Relaxed structures: Ga2NAs

In Ga2NAs, every As atom was replaced by P or Sb. Each began in the structure of Ga2NAs, and the atoms and the lattice relaxed within its symmetry.

Ga2NSb (P3m1), held on the lattice of Ga2NAs, relaxed in PBE (VASP):
{"group": "P3m1", "cell": {"a": 3.629, "c": 6.099}, "sites": [["Ga", "1a", 0, 0, 0.0762], ["Ga", "1b", "1/3", "2/3", 0.433], ["N", "1a", 0, 0, 0.387], ["Sb", "1b", "1/3", "2/3", 0.8538]]}
